Relaxed structures from a DFT study of As on O's site in Ga2O3 (C2/m)

They can include metastable forms and reference structures, such as a clean host or a free molecule. Learned potentials proposed many of the starting structures, and made any amorphous part.

A periodic cell (AsGa32O47, charge +5), relaxed in r2SCAN:
80
Lattice="7.5168 1.5199 -5.6385 -6.1282 7.5993 -0.0024 4.7396 7.5993 5.6432" pbc="T T T"
O 3.441 5.976 -5.325
Ga 5.311 5.993 -4.697
Ga 5.342 2.924 -4.551
O 7.224 2.922 -4.305
O 1.139 7.501 -4.122
Ga 2.211 6.025 -3.927
Ga 2.137 9.039 -3.95
O 4.919 7.57 -3.572
O 4.934 4.48 -3.502
O 4.944 1.405 -3.438
O 2.31 12.192 -2.295
O 2.712 3.04 -2.153
O 8.535 7.506 -2.177
O 2.578 9.075 -2.153
O 2.868 6.151 -2.137
Ga 4.086 12.42 -2.071
Ga 4.692 7.131 -1.868
Ga -0.645 6.029 -1.755
Ga 5.315 4.392 -1.715
Ga -0.738 9.011 -1.682
As 5.656 10.266 -1.589
O 0.398 4.559 -1.436
O 6.117 6.032 -1.438
O 0.239 10.545 -1.388
O 0.281 7.533 -1.268
O 6.507 11.814 -1.308
Ga 2.243 1.525 -1.023
Ga 2.249 4.54 -0.981
Ga 7.911 6.132 -1.001
Ga 8.587 9.003 -1.019
Ga 2.087 10.548 -1.019
Ga 2.128 7.612 -0.915
O 4.173 10.821 -0.662
O -2 6.013 -0.451
O 4.41 13.493 -0.539
O 4.105 4.539 -0.262
O 10.334 9.001 -0.303
O -1.992 9.078 -0.27
O 4.048 7.63 -0.243
O 2.057 12.169 0.24
O 8.182 7.53 0.327
O 8.235 10.48 0.341
O 2.092 3.027 0.427
O 2.039 6.046 0.429
O -4.019 7.645 0.398
O 2.076 9.141 0.406
Ga -2.159 7.508 0.923
Ga -2.087 10.61 0.963
Ga 4.082 12.167 0.97
Ga 4.014 15.122 1.043
Ga 3.943 6.064 1.103
Ga 3.938 9.022 1.186
O 5.874 9.13 1.236
O -0.342 4.545 1.284
O 5.853 6.059 1.411
O -0.239 10.599 1.366
Ga 0.558 2.985 1.463
O -0.372 7.61 1.533
O 5.946 12.114 1.457
Ga 0.757 12.137 1.586
Ga 0.622 6.051 1.664
Ga 6.847 7.606 1.673
Ga 0.728 9.084 1.693
Ga 6.935 10.591 1.718
O 3.599 10.659 2.103
O 3.557 13.602 2.126
O 3.587 7.524 2.299
O -2.405 12.027 2.399
O -2.629 9.334 2.512
O 1.262 15.233 3.425
O 1.235 8.977 3.453
O 0.761 12.073 3.46
Ga 4.114 10.657 3.891
Ga 4.141 7.615 4.042
Ga -1.272 12.141 3.959
O 5.112 9.157 4.198
O -0.94 13.808 4.486
Ga 0.931 13.744 4.593
Ga 0.941 10.466 4.656
O 2.778 10.596 5.204

A periodic cell (AsGa32O47, charge +3), relaxed in r2SCAN:
80
Lattice="7.5168 1.5199 -5.6385 -6.1282 7.5993 -0.0024 4.7396 7.5993 5.6432" pbc="T T T"
O 3.447 6.036 -5.311
Ga 5.39 6.072 -4.713
Ga 5.36 3.072 -4.582
O 7.257 3.07 -4.26
O 1.132 7.617 -4.189
Ga 2.126 6.101 -4.026
Ga 2.125 9.155 -3.94
O 4.949 1.535 -3.479
O 4.956 7.567 -3.525
O 4.946 4.607 -3.395
O 2.614 3.058 -2.224
O 2.767 6.194 -2.203
O 8.718 7.59 -2.222
O 2.597 9.117 -2.153
O 2.545 12.174 -2.191
Ga 4.612 6.669 -2.025
Ga -0.736 6.039 -1.69
Ga -0.795 9.04 -1.707
Ga 5.22 10.716 -1.682
Ga 5.549 4.349 -1.632
O 6.313 5.997 -1.463
O 0.376 4.606 -1.401
O 0.233 7.559 -1.367
O 0.334 10.454 -1.358
O 6.374 12.136 -1.391
Ga 8.628 9.078 -1.064
Ga 2.23 1.547 -1.019
Ga 2.251 4.564 -1.028
Ga 8.265 6.091 -1.049
Ga 2.038 7.701 -0.997
Ga 2.193 10.671 -1.022
As 6.002 8.682 -0.768
O 4.39 7.786 -0.48
O 4.129 4.652 -0.397
O -2.043 6.072 -0.384
O 10.37 9.141 -0.353
O -2.042 9.136 -0.342
O 4.099 13.694 -0.349
O 3.973 10.727 -0.24
O 2.06 3.092 0.333
O 2.118 6.206 0.325
O -4.107 7.602 0.339
O 8.188 10.596 0.308
O 1.972 12.206 0.342
O 8.277 7.596 0.367
O 2.004 9.092 0.408
Ga -2.241 7.61 1.032
Ga 3.902 12.225 1.049
Ga 4.005 15.189 1.048
Ga 3.978 6.079 1.116
O 5.91 9.134 1.097
Ga -2.219 10.65 1.06
Ga 3.769 9.246 1.18
O -0.239 4.58 1.305
O 5.871 6.133 1.388
O -0.356 7.593 1.44
O -0.329 10.669 1.361
O 5.85 12.19 1.424
Ga 0.715 6.105 1.636
Ga 0.741 3.068 1.667
Ga 6.989 7.559 1.702
Ga 0.603 9.131 1.669
Ga 6.912 10.712 1.658
Ga 0.689 12.173 1.681
O 3.553 4.582 2.2
O 3.655 7.65 2.182
O -2.664 9.143 2.171
O 3.529 13.702 2.202
O 3.549 10.725 2.28
O 1.115 9.073 3.436
O 1.18 12.135 3.441
O 1.217 15.229 3.457
Ga 4.176 7.614 3.966
Ga 4.095 10.68 4.029
Ga -2.1 12.161 3.982
O 5.116 9.166 4.163
O -1.06 13.658 4.258
Ga 0.778 10.62 4.579
Ga 0.825 13.663 4.597
O 2.73 10.617 5.292

A periodic cell (AsGa32O47, charge +1), relaxed in r2SCAN:
80
Lattice="7.5168 1.5199 -5.6385 -6.1282 7.5993 -0.0024 4.7396 7.5993 5.6432" pbc="T T T"
Ga 5.315 6.047 -4.656
Ga 5.372 3.061 -4.57
O 7.264 3.06 -4.255
O 1.128 7.574 -4.201
Ga 2.144 6.056 -3.997
Ga 2.103 9.117 -3.971
O 4.74 7.518 -3.549
O 4.998 1.503 -3.449
O 4.94 4.559 -3.444
O 2.595 3.02 -2.268
O 2.58 6.079 -2.199
O 8.93 7.52 -2.205
O 2.537 9.107 -2.181
O 2.621 12.142 -2.198
Ga 5.168 7.313 -1.771
Ga 5.132 10.918 -1.785
Ga 5.417 4.472 -1.682
Ga -0.698 6.061 -1.653
Ga -0.719 9.073 -1.677
As 6.53 9.124 -1.703
O 0.296 4.556 -1.382
O 6.412 5.979 -1.404
O 0.278 10.58 -1.366
O 6.389 12.24 -1.443
O 0.243 7.579 -1.2
Ga 2.213 1.527 -1.087
Ga 2.192 4.54 -1.089
Ga 8.338 6.065 -1.026
Ga 2.153 7.589 -1.034
Ga 8.69 9.114 -1.025
Ga 2.152 10.632 -1.024
O 4.076 4.554 -0.383
O -2.04 9.085 -0.359
O -2.033 6.104 -0.349
O 4.014 7.542 -0.346
O 10.409 9.119 -0.311
O 4.009 10.669 -0.342
O 4.124 13.66 -0.327
O 2.012 3.071 0.281
O -4.153 7.594 0.279
O 8.257 7.569 0.35
O 8.258 10.65 0.341
O 8.157 13.642 0.289
O 1.991 6.091 0.367
O 1.997 9.088 0.375
O 2.012 12.161 0.354
Ga 3.906 6.078 1.042
Ga -2.335 7.589 1.02
Ga 3.93 9.116 1.009
O 5.915 9.109 1.037
Ga -2.225 10.66 0.971
Ga 3.936 12.163 1.053
Ga 3.987 15.157 1.076
O 5.825 6.084 1.35
O -0.303 4.576 1.424
O -0.324 10.612 1.381
O 5.864 12.145 1.359
Ga 6.865 7.587 1.594
Ga 6.87 10.628 1.598
Ga 0.748 3.056 1.659
Ga 0.75 6.04 1.727
Ga 0.743 9.16 1.723
Ga 0.674 12.156 1.653
O -0.434 7.598 1.896
O -2.792 9.181 2.075
O 3.555 4.558 2.168
O 3.617 7.621 2.188
O 3.628 10.625 2.167
O 3.584 13.665 2.227
O 1.401 9.194 3.426
O 1.213 12.149 3.407
O 1.165 15.209 3.377
Ga 4.154 7.629 3.938
Ga -2.122 12.241 3.949
Ga 4.024 10.65 3.952
O 5.085 9.167 4.162
O -1.06 13.69 4.242
Ga 0.83 13.665 4.546
Ga 0.802 10.639 4.585
O 2.75 10.652 5.295

A periodic cell (AsGa32O47, charge +3), relaxed in r2SCAN:
80
Lattice="7.5168 1.5199 -5.6385 -6.1282 7.5993 -0.0024 4.7396 7.5993 5.6432" pbc="T T T"
O 3.45 6.04 -5.314
Ga 5.318 5.995 -4.627
Ga 5.319 2.989 -4.541
O 7.222 2.986 -4.262
O 1.075 7.518 -4.219
Ga 2.128 6.024 -4.002
Ga 2.058 9.044 -3.977
O 4.867 7.492 -3.524
O 4.957 1.453 -3.425
O 4.937 4.51 -3.433
O 2.668 12.139 -2.266
O 2.58 2.979 -2.205
O 2.557 6.022 -2.199
O 8.539 7.644 -2.162
O 2.538 9.039 -2.202
Ga 4.537 12.324 -1.806
Ga 5.406 4.545 -1.673
Ga -0.689 6.036 -1.691
Ga 5.211 7.567 -1.723
Ga -0.708 9.076 -1.665
As 5.77 9.888 -1.554
O 0.272 4.5 -1.391
O 0.281 10.62 -1.373
O 6.404 12.391 -1.407
O 6.344 6.095 -1.31
O 0.264 7.557 -1.301
Ga 2.167 4.502 -1.079
Ga 2.149 7.52 -1.052
Ga 2.17 10.518 -1.092
Ga 2.19 1.504 -1.032
Ga 8.25 6.133 -1.011
Ga 8.476 9.151 -1.006
O 4.304 10.644 -0.619
O -1.995 6.054 -0.358
O 4.021 13.553 -0.408
O 4.079 4.525 -0.336
O 3.988 7.479 -0.282
O -1.997 9.082 -0.278
O 10.254 9.051 -0.303
O 2.137 12.024 0.21
O 2.086 2.981 0.374
O 1.962 5.987 0.382
O -4.058 7.642 0.416
O 8.123 7.575 0.378
O 2.05 9.094 0.373
O 8.182 10.58 0.377
Ga -2.115 10.594 0.926
Ga 3.819 6.012 0.991
Ga 4.017 12.149 1.05
Ga 3.931 15.129 1.045
Ga -2.209 7.545 1.071
Ga 3.873 8.967 1.134
O 5.817 9.029 1.213
O -0.316 4.503 1.419
O -0.247 10.651 1.42
O 5.873 12.093 1.381
O -0.352 7.598 1.533
Ga 0.953 12.067 1.535
Ga 0.685 2.989 1.579
O 5.808 5.905 1.552
Ga 0.634 6.047 1.677
Ga 6.807 7.527 1.711
Ga 0.714 9.095 1.699
Ga 6.819 10.548 1.673
O 3.573 10.595 2.124
O 3.498 13.604 2.192
O 3.6 4.406 2.277
O 3.568 7.457 2.265
O -2.444 9.078 2.488
Ga -0.932 12.399 3.24
O 1.057 12.164 3.39
O 1.258 9.125 3.455
O 1.224 15.209 3.454
Ga 3.994 10.598 3.943
Ga 4.061 7.56 4.038
O 5.033 9.108 4.212
O -0.963 13.771 4.402
Ga 0.762 10.577 4.67
Ga 0.922 13.753 4.711
O 2.687 10.6 5.27

A periodic cell (AsGa32O47, charge +4, atomic moments summing to 0.8 μB), relaxed in r2SCAN:
80
Lattice="7.5168 1.5199 -5.6385 -6.1282 7.5993 -0.0024 4.7396 7.5993 5.6432" pbc="T T T"
O 3.448 6.046 -5.282
Ga 5.433 6.121 -4.727
Ga 5.354 3.11 -4.538
O 7.242 3.091 -4.235
O 1.105 7.628 -4.221
Ga 2.043 6.082 -4.085
Ga 2.104 9.157 -3.947
O 4.928 1.573 -3.469
O 4.989 7.583 -3.493
O 4.98 4.75 -3.257
O 2.57 3.055 -2.244
O 2.616 6.157 -2.248
Ga 4.446 6.48 -2.191
O 8.673 7.66 -2.208
O 2.597 9.09 -2.167
O 2.532 12.184 -2.189
Ga -0.758 6.067 -1.719
Ga -0.798 9.095 -1.694
Ga 5.299 10.652 -1.682
Ga 5.679 4.45 -1.494
O 0.329 4.615 -1.407
O 6.351 6.198 -1.408
O 0.207 7.589 -1.392
O 0.369 10.49 -1.358
O 6.393 12.101 -1.379
Ga 8.348 6.114 -1.059
Ga 8.683 9.165 -1.075
Ga 2.227 1.558 -1.013
Ga 2.207 4.553 -1.036
Ga 2.011 7.688 -1
Ga 2.244 10.64 -1.047
As 5.929 8.312 -0.77
O 4.304 7.607 -0.522
O 4.14 4.699 -0.427
O -2.036 6.094 -0.375
O 4.099 13.71 -0.364
O -2.043 9.166 -0.328
O 10.391 9.151 -0.337
O 4.057 10.637 -0.281
O 2.072 3.095 0.336
O 2.1 6.187 0.313
O 8.212 7.67 0.327
O 8.203 10.619 0.326
O 2.011 12.182 0.33
O -4.107 7.615 0.355
O 2.033 9.092 0.399
Ga -2.233 7.611 1.032
Ga 3.897 12.214 1.042
Ga 3.987 15.231 1.042
Ga 3.978 6.067 1.096
O 5.875 9.04 1.08
Ga -2.203 10.643 1.066
Ga 3.783 9.22 1.207
O -0.218 4.599 1.32
O -0.308 10.693 1.348
O 5.895 6.115 1.391
O -0.343 7.621 1.42
O 5.813 12.146 1.377
Ga 0.719 6.135 1.632
Ga 6.866 10.655 1.631
Ga 0.747 3.08 1.661
Ga 0.623 9.152 1.652
Ga 0.739 12.172 1.705
Ga 7.003 7.54 1.754
O 3.553 4.57 2.197
O 3.645 7.619 2.19
O -2.621 9.121 2.198
O 3.492 13.727 2.167
O 3.544 10.718 2.269
O 1.141 9.127 3.426
O 1.213 12.148 3.467
O 1.239 15.231 3.494
Ga 4.19 7.596 3.971
Ga 4.08 10.674 4.032
Ga -2.082 12.138 3.971
O 5.106 9.161 4.169
O -1.05 13.636 4.258
Ga 0.794 10.647 4.603
Ga 0.826 13.672 4.628
O 2.735 10.632 5.339

A periodic cell (AsGa64O95, charge -1), relaxed in r2SCAN:
160
Lattice="0 -12.1589 0 10.8679 0 5.6456 -2.7772 -6.0795 11.2817" pbc="T T T"
O -0.284 -10.63 1.371
O -0.256 -7.575 1.377
O -0.26 -4.565 1.377
O -0.287 -1.508 1.369
Ga 0.707 -12.149 1.671
Ga 0.713 -9.108 1.663
Ga 0.746 -6.068 1.673
Ga 0.707 -3.031 1.662
O 3.5 -10.589 2.169
O 3.521 -7.572 2.191
O 3.521 -4.564 2.194
O 3.505 -1.549 2.174
O 1.164 -12.153 3.448
O 1.166 -9.112 3.442
O 1.164 -3.034 3.441
O 1.196 -6.073 3.452
Ga 3.96 -10.519 3.953
Ga 4.012 -7.548 3.962
Ga 4.012 -4.588 3.963
Ga 3.965 -1.615 3.959
Ga 7.337 -12.144 4.212
O 5.045 -9.021 4.205
O 5.045 -3.114 4.212
O 5.037 -6.068 4.276
Ga 0.793 -13.676 4.61
Ga 0.794 -10.631 4.609
Ga 6.949 -9.081 4.639
Ga 0.82 -7.59 4.608
Ga 6.954 -6.068 4.613
Ga 0.819 -4.557 4.608
Ga 6.949 -3.052 4.638
As 5.204 -12.143 4.872
O 2.621 -13.731 5.318
O 8.898 -12.145 5.256
O 2.619 -10.575 5.315
O 8.884 -9.061 5.305
O 2.696 -7.583 5.29
O 8.862 -6.067 5.301
O 2.696 -4.563 5.291
O 8.881 -3.073 5.306
O 0.627 -12.152 6.007
O 0.61 -9.079 6.006
O 6.791 -7.544 6.007
O 0.652 -6.073 6.007
O 6.79 -4.595 6.009
O 0.609 -3.066 6.004
O 6.868 -10.352 6.138
O 6.862 -1.783 6.14
Ga 2.488 -12.156 6.736
Ga 8.669 -10.584 6.729
Ga 2.503 -9.115 6.702
Ga 8.698 -7.578 6.692
Ga 2.538 -6.075 6.688
Ga 8.692 -4.567 6.695
Ga 2.501 -3.035 6.703
Ga 8.665 -1.558 6.729
O -1.69 -13.665 7.013
O -1.69 -10.628 7.015
O 4.41 -9.124 7.018
O -1.699 -7.574 7.038
O 4.438 -6.077 7.03
O -1.699 -4.561 7.038
O 4.408 -3.031 7.023
Ga -0.708 -15.192 7.316
Ga 5.417 -13.651 7.273
Ga -0.699 -12.146 7.312
Ga 5.416 -10.668 7.26
Ga -0.708 -9.1 7.317
Ga 5.434 -7.615 7.282
Ga -0.676 -6.067 7.305
Ga 5.432 -4.541 7.285
O 4.284 -12.162 7.469
O 8.322 -12.151 7.83
O 2.087 -13.694 7.88
O 2.092 -10.616 7.878
O 8.405 -9.057 7.892
O 2.164 -7.586 7.854
O 8.333 -6.074 7.86
O 2.163 -4.564 7.854
O 8.399 -3.086 7.892
O -0.2 -15.19 9.078
O 5.932 -13.678 9.075
O -0.206 -12.147 9.076
O 5.926 -10.63 9.067
O -0.199 -9.107 9.078
O 5.915 -7.597 9.059
O -0.212 -6.07 9.084
O 5.917 -4.552 9.061
Ga 2.663 -13.662 9.619
Ga 8.758 -12.154 9.613
Ga 2.661 -10.638 9.62
Ga 2.659 -7.593 9.618
Ga 8.784 -6.075 9.63
Ga 2.66 -4.549 9.618
Ga 8.805 -9.098 9.66
Ga 8.804 -3.051 9.659
O 3.655 -15.187 9.904
O 9.765 -13.665 9.922
O 9.766 -10.644 9.924
O 3.654 -9.113 9.904
O 3.649 -6.071 9.932
O 9.788 -7.576 9.955
O 9.787 -4.573 9.954
O 3.615 -12.15 10.054
Ga -0.547 -16.701 10.241
Ga 5.572 -15.186 10.217
Ga -0.567 -13.666 10.227
Ga 5.544 -12.151 10.208
Ga -0.569 -10.63 10.231
Ga 5.57 -9.122 10.213
Ga -0.548 -7.596 10.241
Ga 5.568 -6.074 10.211
O 1.333 -16.715 10.933
O 7.449 -15.199 10.934
O 1.319 -13.67 10.927
O 7.434 -12.15 10.926
O 1.319 -10.626 10.929
O 7.447 -9.104 10.933
O 1.333 -7.583 10.935
O 7.442 -6.073 10.933
O -0.743 -15.181 11.62
O 5.388 -13.678 11.645
O -0.729 -12.147 11.619
O 5.387 -10.622 11.644
O -0.745 -9.116 11.622
O 5.389 -7.587 11.611
O -0.74 -6.07 11.634
O 5.388 -4.553 11.613
Ga 1.139 -15.166 12.311
Ga 7.269 -13.663 12.325
Ga 1.153 -12.147 12.314
Ga 7.269 -10.633 12.325
Ga 1.138 -9.131 12.314
Ga 7.266 -7.591 12.331
Ga 7.266 -4.546 12.332
Ga 1.133 -6.07 12.356
O 3.044 -15.162 12.647
O 3.044 -9.129 12.649
O 3.045 -12.145 12.727
O 3.059 -6.066 12.738
Ga 4.05 -16.667 12.904
Ga 4.051 -7.622 12.904
Ga 4.068 -13.658 12.97
Ga 4.068 -10.632 12.97
O 6.954 -15.178 13.479
O 6.916 -12.147 13.488
O 6.95 -9.117 13.478
O 6.906 -6.068 13.504
O 4.738 -16.554 14.613
O 4.737 -7.736 14.614
O 4.562 -13.654 14.735
O 4.562 -10.638 14.736
Ga 7.503 -6.067 15.25
Ga 7.393 -15.174 15.258
Ga 7.397 -12.146 15.262
Ga 7.388 -9.119 15.257
O 8.421 -16.681 15.549
O 8.405 -13.659 15.531
O 8.402 -10.632 15.532
O 8.418 -7.614 15.547

A periodic cell (AsGa64O95, charge +1), relaxed in r2SCAN:
160
Lattice="0 -12.1589 0 10.8679 0 5.6456 -2.7772 -6.0795 11.2817" pbc="T T T"
O -0.247 -10.624 1.4
O -0.258 -7.588 1.393
O -0.259 -4.559 1.394
O -0.248 -1.522 1.4
Ga 0.739 -12.152 1.687
Ga 0.748 -9.1 1.673
Ga 0.741 -6.073 1.673
Ga 0.748 -3.046 1.669
O 3.475 -10.592 2.161
O 3.548 -7.579 2.197
O 3.546 -4.567 2.197
O 3.475 -1.557 2.162
O 1.162 -12.156 3.475
O 1.207 -9.119 3.456
O 1.205 -6.077 3.453
O 1.205 -3.035 3.455
Ga 3.831 -10.41 3.935
Ga 3.827 -1.751 3.935
Ga 4.025 -7.537 3.971
Ga 4.024 -4.62 3.971
O 5.033 -9.031 4.227
O 5.032 -3.125 4.231
O 5.068 -6.077 4.277
Ga 7.338 -12.15 4.447
Ga 0.747 -13.689 4.615
Ga 0.748 -10.623 4.617
Ga 6.961 -9.085 4.62
Ga 0.821 -7.592 4.612
Ga 6.977 -6.073 4.613
Ga 0.821 -4.564 4.61
Ga 6.96 -3.061 4.622
As 5.063 -12.159 4.693
O 2.592 -13.731 5.33
O 8.986 -12.151 5.303
O 2.593 -10.582 5.328
O 8.886 -9.081 5.309
O 2.707 -7.592 5.299
O 8.862 -6.074 5.305
O 2.705 -4.564 5.297
O 8.885 -3.065 5.312
O 0.584 -12.154 6.014
O 6.894 -10.512 6.043
O 0.617 -9.091 6.019
O 6.797 -7.578 6.007
O 0.653 -6.077 6.009
O 6.797 -4.572 6.008
O 0.616 -3.06 6.019
O 6.892 -1.644 6.048
O 4.627 -12.157 6.594
Ga 2.424 -12.155 6.666
Ga 8.732 -10.593 6.726
Ga 2.52 -9.106 6.704
Ga 8.7 -7.587 6.699
Ga 2.534 -6.076 6.692
Ga 8.698 -4.566 6.702
Ga 2.516 -3.046 6.706
Ga 8.73 -1.559 6.727
O -1.705 -13.682 7.02
O -1.704 -10.621 7.019
O 4.457 -9.123 6.997
O -1.701 -7.58 7.033
O 4.439 -6.077 7.028
O -1.701 -4.563 7.032
O 4.452 -3.032 6.999
Ga -0.712 -15.202 7.322
Ga 5.547 -13.751 7.298
Ga -0.742 -12.152 7.327
Ga 5.55 -10.566 7.296
Ga -0.712 -9.1 7.321
Ga 5.447 -7.589 7.294
Ga -0.683 -6.071 7.305
Ga 5.445 -4.564 7.294
O 2.255 -13.646 7.845
O 8.327 -12.155 7.829
O 2.257 -10.664 7.845
O 8.335 -9.088 7.877
O 2.192 -7.594 7.859
O 8.322 -6.077 7.86
O 2.189 -4.558 7.86
O 8.336 -3.065 7.878
O -0.162 -15.182 9.073
O 5.897 -13.653 9.072
O -0.181 -12.152 9.07
O 5.899 -10.657 9.07
O -0.162 -9.122 9.072
O 5.906 -7.599 9.075
O -0.199 -6.072 9.079
O 5.906 -4.551 9.074
Ga 2.67 -13.672 9.631
Ga 8.748 -12.158 9.614
Ga 2.669 -10.636 9.631
Ga 8.776 -9.094 9.648
Ga 2.667 -7.591 9.628
Ga 8.785 -6.079 9.633
Ga 2.666 -4.559 9.628
Ga 8.778 -3.062 9.649
O -2.428 -16.676 9.901
O 3.655 -15.195 9.912
O 9.741 -13.679 9.918
O 3.675 -12.154 9.859
O 9.741 -10.636 9.917
O 3.655 -9.114 9.912
O -2.431 -7.626 9.899
O 9.788 -7.589 9.935
O 9.787 -4.568 9.936
O 3.645 -6.074 9.982
Ga -0.535 -16.7 10.234
Ga 5.555 -15.199 10.242
Ga -0.563 -13.666 10.228
Ga -0.563 -10.638 10.228
Ga 5.554 -9.111 10.241
Ga -0.536 -7.604 10.233
Ga 5.568 -6.075 10.232
Ga 5.553 -12.154 10.268
O 1.342 -16.722 10.944
O 7.426 -15.199 10.932
O 1.336 -13.665 10.926
O 7.429 -12.155 10.932
O 1.336 -10.639 10.926
O 7.426 -9.109 10.932
O 1.342 -7.584 10.943
O 7.44 -6.074 10.936
O -0.724 -15.171 11.616
O 5.377 -13.678 11.637
O -0.724 -12.152 11.622
O 5.378 -10.628 11.636
O -0.724 -9.134 11.613
O 5.378 -7.58 11.64
O -0.733 -6.074 11.629
O 5.376 -4.567 11.641
Ga 1.154 -15.168 12.302
Ga 7.261 -13.674 12.34
Ga 1.153 -12.152 12.319
Ga 7.262 -10.628 12.339
Ga 1.156 -9.138 12.3
Ga 7.264 -7.589 12.34
Ga 1.129 -6.075 12.337
Ga 7.264 -4.554 12.34
O 3.052 -15.187 12.669
O 3.065 -12.149 12.652
O 3.054 -9.112 12.672
O 3.01 -6.073 12.894
Ga 4.058 -16.694 12.951
Ga 4.057 -13.668 12.967
Ga 4.06 -10.63 12.968
Ga 4.064 -7.607 12.953
O 6.921 -15.191 13.489
O 6.906 -12.151 13.49
O 6.919 -9.111 13.489
O 6.912 -6.071 13.512
O 4.668 -16.632 14.689
O 4.561 -13.663 14.729
O 4.562 -10.64 14.73
O 4.669 -7.671 14.692
Ga 7.538 -6.07 15.24
Ga 7.403 -15.177 15.261
Ga 7.398 -12.151 15.262
Ga 7.399 -9.125 15.261
O 8.409 -13.662 15.53
O 8.408 -10.64 15.53

A periodic cell (AsGa64O95, charge +3), relaxed in r2SCAN:
160
Lattice="0 -12.1589 0 10.8679 0 5.6456 -2.7772 -6.0795 11.2817" pbc="T T T"
O -0.275 -10.628 1.407
O -0.293 -7.601 1.386
O -0.271 -4.537 1.371
O -0.258 -1.523 1.379
Ga 0.696 -9.108 1.619
Ga 0.713 -12.161 1.682
Ga 0.682 -6.07 1.69
Ga 0.75 -3.033 1.662
O 3.441 -1.604 2.112
O 3.585 -4.621 2.197
O 3.61 -7.709 2.29
O 3.696 -10.663 2.458
Ga 5.17 -7.266 3.26
O 1.291 -9.121 3.41
O 1.207 -3.057 3.446
O 1.159 -12.19 3.464
O 1.154 -6.101 3.459
Ga 3.161 -8.901 3.873
Ga 3.811 -1.486 3.915
Ga 3.998 -4.492 3.996
As 4.37 -11.352 4.064
O 5.023 -8.81 4.25
O 4.953 -2.926 4.245
O 5.142 -5.865 4.382
Ga 0.781 -13.725 4.621
Ga 7.14 -12.074 4.623
Ga 0.775 -10.704 4.61
Ga 0.806 -4.572 4.605
Ga 6.887 -2.947 4.604
Ga 6.896 -9.105 4.676
Ga 0.746 -7.55 4.684
Ga 7.04 -5.907 4.727
O 2.911 -10.588 5.004
O 8.924 -12.129 5.304
O 8.817 -9.083 5.284
O 2.625 -7.721 5.282
O 8.873 -6.046 5.294
O 2.682 -4.591 5.307
O 8.822 -2.982 5.295
O 2.61 -13.752 5.364
O 0.682 -12.127 6.019
O 6.8 -10.624 6.006
O 0.663 -9.226 5.978
O 6.802 -7.548 6.004
O 0.636 -6.094 6.033
O 6.806 -4.461 6.048
O 0.615 -3.087 6.016
O 6.776 -1.432 5.96
Ga 8.698 -10.607 6.722
Ga 8.669 -7.579 6.702
Ga 2.545 -6.09 6.679
Ga 8.698 -4.504 6.731
Ga 2.509 -3.092 6.71
Ga 8.704 -1.506 6.696
Ga 2.504 -12.268 6.755
O 4.44 -12.17 6.811
Ga 2.537 -9.075 6.762
O -1.647 -13.692 7.043
O -1.705 -10.665 7.011
O 4.446 -9.12 6.996
O -1.678 -7.62 7.01
O 4.429 -6.085 7.037
O 4.427 -3.053 7.021
O -1.708 -4.569 7.063
Ga 5.431 -13.69 7.249
Ga -0.679 -15.231 7.347
Ga -0.68 -12.157 7.318
Ga 5.414 -10.649 7.275
Ga -0.699 -9.151 7.288
Ga 5.438 -7.597 7.288
Ga -0.706 -6.089 7.337
Ga 5.427 -4.568 7.31
O 8.326 -12.146 7.836
O 2.258 -10.674 7.79
O 8.327 -6.055 7.847
O 2.155 -13.729 7.903
O 8.296 -9.102 7.85
O 2.157 -7.582 7.865
O 2.167 -4.589 7.876
O 8.317 -2.998 7.864
O 5.898 -13.676 9.017
O 5.887 -10.645 9.045
O -0.161 -9.145 9.045
O -0.176 -15.213 9.12
O -0.188 -12.17 9.088
O 5.905 -7.611 9.073
O -0.208 -6.078 9.106
O 5.926 -4.588 9.075
Ga 2.682 -13.703 9.647
Ga 8.795 -12.157 9.605
Ga 2.668 -10.656 9.596
Ga 8.733 -9.125 9.629
Ga 2.659 -7.6 9.627
Ga 8.768 -6.087 9.628
Ga 2.672 -4.58 9.632
Ga 8.802 -3.051 9.629
O 9.774 -13.678 9.94
O 3.654 -12.173 9.939
O 9.781 -10.622 9.88
O 3.637 -9.132 9.892
O 9.765 -7.625 9.91
O 9.777 -4.577 9.921
O 3.662 -15.22 9.96
O 3.646 -6.094 9.977
Ga 5.598 -15.221 10.176
Ga -0.58 -13.689 10.232
Ga 5.593 -12.154 10.183
Ga -0.59 -10.638 10.204
Ga 5.537 -9.124 10.233
Ga -0.549 -7.633 10.21
Ga 5.564 -6.101 10.242
Ga -0.572 -16.728 10.261
O 7.462 -15.218 10.922
O 7.465 -12.15 10.91
O 1.333 -10.676 10.91
O 7.41 -9.14 10.936
O 1.319 -7.611 10.918
O 7.441 -6.1 10.942
O 1.36 -16.732 11.005
O 1.343 -13.677 10.966
O 5.485 -13.681 11.523
O -0.757 -12.2 11.646
O 5.352 -10.684 11.64
O -0.734 -9.167 11.589
O 5.366 -7.609 11.646
O 5.386 -4.57 11.643
O -0.67 -15.222 11.694
O -0.725 -6.037 11.663
Ga 1.248 -15.216 12.243
Ga 1.091 -12.142 12.239
Ga 7.356 -13.684 12.287
Ga 7.248 -10.648 12.335
Ga 1.149 -9.169 12.297
Ga 7.265 -7.607 12.339
Ga 1.128 -6.14 12.314
Ga 7.263 -4.566 12.334
O 3.123 -15.159 12.711
O 3.049 -9.15 12.66
Ga 4.302 -13.728 12.836
O 3.033 -12.281 12.835
O 2.999 -6.075 12.794
Ga 4.03 -7.612 12.937
Ga 4.079 -16.734 12.964
Ga 4.058 -10.657 12.986
O 6.862 -15.166 13.471
O 6.877 -12.198 13.473
O 6.896 -9.121 13.493
O 6.91 -6.085 13.506
O 4.572 -16.65 14.736
O 4.381 -13.591 14.697
O 4.565 -10.542 14.743
O 4.429 -7.496 14.732
Ga 7.36 -15.197 15.244
Ga 7.411 -12.166 15.238
Ga 7.374 -9.118 15.268
Ga 7.471 -6.077 15.253
O 8.386 -10.64 15.52
O 8.421 -7.618 15.546
O 8.399 -16.684 15.568
O 8.391 -13.695 15.552
